Relaxed structures: Cu3AsS4

The amount of Mg in Cu3AsS4 was varied, by putting it in place of one As atom in cells of 64 and 32 atoms. In each cell the atoms and the lattice relaxed.

Mg substituting for As in Cu3AsS4 (Pmn21), 12.5% Mg, relaxed in r2SCAN:
64
Lattice="-7.3796 6.4081 6.1432 -7.3796 -6.4081 -6.1432 7.3796 -6.4152 6.1506" pbc="T T T"
As -7.38 -5.323 -3.115
S -9.221 -4.222 -2.357
S -5.538 -4.222 -2.357
S -3.708 -7.484 -2.25
Cu -9.213 -4.299 -0.078
Cu -5.547 -4.299 -0.078
Cu -1.854 -10.692 -0.038
As -3.697 -7.488 0.005
Cu -1.865 -4.305 -0.02
As -11.063 -1.083 0.002
As -3.697 -1.083 0.002
Cu -7.38 -1.046 0.016
S -7.38 -5.294 0.681
S 0 -11.729 0.751
S -1.848 -8.551 0.779
S -3.716 -5.377 0.791
S 0 -5.299 0.825
S -9.236 -2.186 0.771
S -5.523 -2.186 0.771
S -1.868 -2.162 0.788
Cu -1.839 -8.481 3.043
Cu 1.839 -8.481 3.043
Cu -3.698 -5.381 3.064
Mg -7.38 -5.333 3.07
As 0 -5.303 3.093
Cu -9.246 -2.129 3.054
Cu -5.513 -2.129 3.054
Cu -1.852 -2.124 3.057
Cu 1.852 -2.124 3.057
Cu -11.081 1.027 3.051
Cu -3.678 1.027 3.051
As -7.38 1.06 3.095
S -7.38 -1.072 3.83
S 0 -1.037 3.82
S -3.705 -7.52 3.878
S 3.705 -7.52 3.878
S 0 -7.411 3.877
S -1.848 -4.266 3.85
S 1.848 -4.266 3.85
S -9.336 -4.205 3.878
S -5.423 -4.205 3.878
S -3.671 -1.076 3.893
S -9.234 2.121 3.853
S -5.526 2.121 3.853
Cu -5.526 -4.284 6.106
Cu -1.849 -4.303 6.127
Cu 1.849 -4.303 6.127
As -3.683 -1.08 6.148
Cu -7.38 -1.023 6.113
Cu 0 -1.012 6.118
Cu -5.514 2.103 6.123
Cu -7.38 5.339 6.104
S -3.693 -5.387 6.942
S 3.693 -5.387 6.942
S -1.841 -2.158 6.922
S 1.841 -2.158 6.922
S -5.532 -2.143 6.922
S -3.664 1.031 6.934
S -5.512 4.246 6.931
S 0 -5.314 6.983
Cu -1.836 -2.143 9.2
Cu 1.836 -2.143 9.2
Cu -3.682 1.027 9.208
S 0 -1.173 10.032

Mg substituting for As in Cu3AsS4 (Pmn21), 12.5% Mg, relaxed in PBEsol:
64
Lattice="-7.3294 6.3555 6.0971 -7.3294 -6.3555 -6.0971 7.3294 -6.3619 6.1038" pbc="T T T"
As -7.329 -5.285 -3.092
S -3.681 -7.418 -2.268
S -9.18 -4.173 -2.33
S -5.478 -4.173 -2.33
Cu -9.158 -4.265 -0.081
Cu -5.501 -4.265 -0.081
Cu -1.842 -10.605 -0.028
As -3.669 -7.425 0.002
Cu -1.848 -4.268 -0.019
As -10.985 -1.07 0.002
As -3.674 -1.07 0.002
Cu -7.329 -1.043 0.022
S 0 -11.642 0.711
S -7.329 -5.252 0.658
S -1.807 -8.497 0.781
S -3.689 -5.301 0.789
S 0 -5.263 0.788
S -9.149 -2.184 0.775
S -5.51 -2.184 0.775
S -1.831 -2.156 0.791
Cu -1.821 -8.408 3.021
Cu 1.821 -8.408 3.021
Mg -7.329 -5.289 3.047
Cu -3.668 -5.34 3.036
Cu -9.182 -2.103 3.028
Cu -5.476 -2.103 3.028
Cu -1.84 -2.109 3.035
Cu 1.84 -2.109 3.035
Cu -11.005 1.027 3.03
Cu -3.654 1.027 3.03
As 0 -5.259 3.072
As -7.329 1.051 3.076
S -3.679 -7.454 3.815
S 3.679 -7.454 3.815
S -1.864 -4.221 3.831
S 1.864 -4.221 3.831
S -7.329 -1.095 3.812
S -3.648 -1.063 3.829
S 0 -1.065 3.805
S -9.195 2.122 3.832
S -5.463 2.122 3.832
S 0 -7.377 3.862
S -9.287 -4.162 3.856
S -5.372 -4.162 3.856
Cu -1.833 -4.266 6.082
Cu 1.833 -4.266 6.082
Cu -5.487 -4.249 6.069
As -3.661 -1.069 6.099
Cu -7.329 -1.019 6.069
Cu 0 -1.015 6.071
Cu -5.481 2.087 6.078
Cu -7.329 5.285 6.069
S -3.668 -5.305 6.898
S 0 -5.276 6.902
S 3.668 -5.305 6.898
S -5.522 -2.141 6.878
S -1.803 -2.149 6.879
S 1.803 -2.149 6.879
S -3.641 1.054 6.886
S -5.499 4.2 6.888
Cu -1.829 -2.125 9.127
Cu 1.829 -2.125 9.127
Cu -3.661 1.015 9.133
S 0 -1.181 9.963

Mg substituting for As in Cu3AsS4 (Pmn21), 12.5% Mg, relaxed in r2SCAN+rVV10:
64
Lattice="-7.3408 6.379 6.1211 -7.3408 -6.379 -6.1211 7.3408 -6.3861 6.1285" pbc="T T T"
As -7.341 -5.3 -3.105
S -9.176 -4.198 -2.349
S -5.506 -4.198 -2.349
S -3.688 -7.449 -2.243
Cu -9.167 -4.281 -0.085
Cu -5.515 -4.281 -0.085
Cu -1.846 -10.644 -0.035
As -3.677 -7.453 0.005
Cu -1.857 -4.287 -0.022
As -11.004 -1.078 0.001
As -3.678 -1.078 0.001
Cu -7.341 -1.041 0.018
S 0 -11.679 0.747
S -7.341 -5.27 0.681
S -1.833 -8.515 0.778
S -3.698 -5.349 0.791
S 0 -5.275 0.821
S -9.184 -2.18 0.769
S -5.497 -2.18 0.769
S -1.855 -2.156 0.788
Cu -1.826 -8.438 3.029
Cu 1.826 -8.438 3.029
Cu -9.197 -2.115 3.038
Cu -5.484 -2.115 3.038
Cu -1.842 -2.114 3.044
Cu 1.842 -2.114 3.044
Cu -11.023 1.023 3.041
Cu -3.658 1.023 3.041
Cu -3.677 -5.361 3.051
Mg -7.341 -5.31 3.06
As 0 -5.278 3.083
As -7.341 1.057 3.086
S -1.843 -4.244 3.838
S 1.843 -4.244 3.838
S -7.341 -1.069 3.819
S 0 -1.038 3.811
S -9.189 2.116 3.841
S -5.493 2.116 3.841
S -3.685 -7.486 3.863
S 3.685 -7.486 3.863
S 0 -7.38 3.87
S -9.288 -4.183 3.866
S -5.394 -4.183 3.866
S -3.653 -1.07 3.878
Cu -5.495 -4.265 6.086
Cu -1.84 -4.285 6.102
Cu 1.84 -4.285 6.102
As -3.663 -1.074 6.126
Cu -7.341 -1.017 6.089
Cu 0 -1.01 6.094
Cu -5.484 2.092 6.099
Cu -7.341 5.309 6.088
S -3.674 -5.358 6.921
S 3.674 -5.358 6.921
S -1.827 -2.151 6.898
S 1.827 -2.151 6.898
S -5.507 -2.136 6.899
S -3.643 1.03 6.912
S -5.486 4.223 6.909
S 0 -5.29 6.958
Cu -1.828 -2.133 9.162
Cu 1.828 -2.133 9.162
Cu -3.664 1.018 9.172
S 0 -1.17 10

Mg substituting for As in Cu3AsS4 (Pmn21), 12.5% Mg, relaxed in HSE06:
64
Lattice="-7.4052 6.4543 6.1784 -7.4052 -6.4543 -6.1784 7.4052 -6.4709 6.1957" pbc="T T T"
Cu -3.713 -5.457 -3.096
As -7.405 -5.346 -3.141
S -9.215 -4.262 -2.415
S -5.595 -4.262 -2.415
S -3.727 -7.558 -2.197
Cu -9.244 -4.349 -0.107
Cu -5.567 -4.349 -0.107
Cu -1.884 -10.789 -0.048
As -3.72 -7.555 0.017
Cu -1.891 -4.36 -0.005
As -11.104 -1.108 0.005
As -3.707 -1.108 0.005
Cu -7.405 -1.017 0.025
S -7.405 -5.304 0.699
S -9.311 -2.182 0.745
S -5.5 -2.182 0.745
S 0 -11.791 0.83
S -1.907 -8.589 0.771
S -3.746 -5.482 0.798
S -1.919 -2.167 0.774
S 0 -5.32 0.892
Cu -1.851 -8.525 3.063
Cu 1.851 -8.525 3.063
Mg -7.405 -5.38 3.079
Cu -3.71 -5.44 3.118
Cu 3.71 -5.44 3.118
As 0 -5.345 3.115
Cu -9.29 -2.156 3.082
Cu -5.52 -2.156 3.082
Cu -1.852 -2.128 3.074
Cu 1.852 -2.128 3.074
Cu -3.692 0.998 3.083
As -7.405 1.066 3.11
S -7.405 -1.024 3.831
S 0 -0.97 3.814
S 0 -7.414 3.891
S -1.809 -4.313 3.858
S 1.809 -4.313 3.858
S -9.357 -4.247 3.897
S -5.453 -4.247 3.897
S -9.216 2.102 3.863
S -5.594 2.102 3.863
S -3.73 -7.601 3.971
S 3.73 -7.601 3.971
S -3.678 -1.104 3.982
Cu -5.521 -4.334 6.13
Cu -7.405 5.396 6.142
Cu -1.867 -4.355 6.171
Cu 1.867 -4.355 6.171
As -3.686 -1.1 6.195
Cu -7.405 -1.003 6.152
Cu 0 -0.975 6.165
Cu -5.515 2.094 6.173
S -1.887 -2.162 6.948
S 1.887 -2.162 6.948
S -5.498 -2.135 6.949
S -3.704 -5.509 6.983
S 3.704 -5.509 6.983
S -3.659 0.972 6.976
S -5.486 4.287 6.952
S 0 -5.339 7.086
Cu -1.822 -2.168 9.272
Cu 1.822 -2.168 9.272
S 0 -1.162 10.106

Mg substituting for As in Cu3AsS4 (Pmn21), 25% Mg, relaxed in r2SCAN:
32
Lattice="0 6.4044 6.1597 0 -6.4214 6.1775 7.3805 -0.0085 6.1686" pbc="T T T"
As 0 1.07 3.067
S 0 -1.075 3.817
S 1.871 2.117 3.806
Cu 0 -1.013 6.118
Cu 1.846 2.105 6.084
Cu 0 5.313 6.146
Cu 1.861 -4.284 6.158
As 3.69 -1.081 6.173
S 0 1.115 6.84
S 0 -5.339 6.957
S 5.507 -2.197 6.966
S 1.834 -2.137 6.966
S 3.669 1.041 6.969
S 1.874 4.216 6.957
Cu 3.737 -5.389 9.239
Cu 5.498 -2.132 9.241
Cu 3.643 1.024 9.23
Mg 0 1.075 9.239
Cu 1.883 4.281 9.233
Cu 5.552 4.269 9.243
Cu 1.829 -2.144 9.252
S 5.51 2.109 9.975
S 3.723 5.327 10.049
S 5.431 -4.201 10.094
S 0 -1.173 10.092
S 3.657 -1.086 10.057
S 1.949 2.212 10.085
Cu 5.519 -4.292 12.327
As 3.691 -1.09 12.342
Cu 5.535 2.096 12.253
S 5.547 -2.146 13.134
S 3.711 1.033 13.137

Mg substituting for As in Cu3AsS4 (Pmn21), 25% Mg, relaxed in PBEsol:
32
Lattice="0 6.3522 6.1158 0 -6.3685 6.1329 7.3251 -0.0082 6.1244" pbc="T T T"
As 0 1.063 3.051
S 0 -1.094 3.804
S 1.887 2.115 3.792
Cu 1.836 2.09 6.037
Cu 1.844 -4.25 6.124
As 3.664 -1.069 6.126
Cu 0 -1.021 6.073
Cu 0 5.264 6.115
S 0 1.098 6.769
S 0 -5.305 6.88
S 5.494 -2.193 6.927
S 1.796 -2.134 6.926
S 3.642 1.069 6.925
S 1.831 4.167 6.918
Cu 3.709 -5.341 9.168
Cu 1.82 -2.127 9.181
Cu 5.46 -2.106 9.172
Cu 3.616 1.019 9.159
Mg 0 1.059 9.168
Cu 5.505 4.234 9.172
Cu 1.865 4.254 9.163
S 3.63 -1.072 9.949
S 5.438 2.107 9.916
S 3.695 5.288 9.941
S 5.382 -4.156 10.031
S 0 -1.184 10.032
S 1.943 2.204 10.022
Cu 5.481 -4.258 12.248
Cu 5.489 2.082 12.161
As 3.661 -1.077 12.251
S 3.683 1.06 13.049
S 5.53 -2.143 13.05

Mg substituting for As in Cu3AsS4 (Pmn21), 25% Mg, relaxed in r2SCAN+rVV10:
32
Lattice="0 6.3722 6.1387 0 -6.3915 6.1589 7.342 -0.0097 6.1488" pbc="T T T"
As 0 1.065 3.057
S 0 -1.074 3.807
S 1.867 2.11 3.795
Cu 1.851 -4.266 6.143
Cu 0 -1.013 6.093
Cu 1.838 2.095 6.058
Cu 0 5.282 6.131
As 3.67 -1.076 6.153
S 0 1.107 6.817
S 0 -5.319 6.935
S 5.481 -2.191 6.947
S 1.82 -2.13 6.946
S 3.649 1.041 6.949
S 1.861 4.191 6.937
Cu 3.72 -5.366 9.207
Cu 1.822 -2.135 9.219
Cu 5.47 -2.121 9.209
Cu 3.622 1.016 9.197
Mg 0 1.064 9.207
Cu 5.52 4.247 9.209
Cu 1.872 4.261 9.199
S 5.475 2.101 9.944
S 3.639 -1.081 10.024
S 3.703 5.301 10.014
S 5.404 -4.18 10.066
S 0 -1.172 10.066
S 1.938 2.202 10.056
Cu 5.504 2.085 12.207
Cu 5.491 -4.275 12.292
As 3.672 -1.086 12.302
S 5.522 -2.14 13.095
S 3.693 1.031 13.097

Mg substituting for As in Cu3AsS4 (Pmn21), 25% Mg, relaxed in HSE06:
32
Lattice="0 6.412 6.1747 0 -6.4592 6.2238 7.4434 -0.0236 6.1993" pbc="T T T"
As 0 1.064 3.06
S 0 -1.036 3.793
S 1.833 2.094 3.784
Cu 0 -0.979 6.128
Cu 1.853 2.076 6.09
Cu 1.894 -4.32 6.191
As 3.716 -1.11 6.227
Cu 0 5.339 6.152
S 0 1.136 6.894
S 5.5 -2.201 6.98
S 1.889 -2.129 6.98
S 3.695 0.966 6.996
S 1.944 4.234 6.956
S 0 -5.348 7.053
Cu 3.77 -5.458 9.332
Cu 1.829 -2.165 9.316
Cu 5.517 -2.169 9.293
Cu 3.673 0.977 9.307
Mg 0 1.082 9.276
Cu 1.926 4.267 9.269
Cu 5.615 4.27 9.292
S 5.611 2.07 9.983
S 0 -1.165 10.135
S 1.973 2.189 10.128
S 5.471 -4.247 10.153
S 3.682 -1.138 10.184
S 3.761 5.297 10.16
Cu 5.59 2.053 12.29
Cu 5.55 -4.343 12.391
As 3.728 -1.134 12.426
S 5.554 -2.153 13.179
S 3.749 0.942 13.196
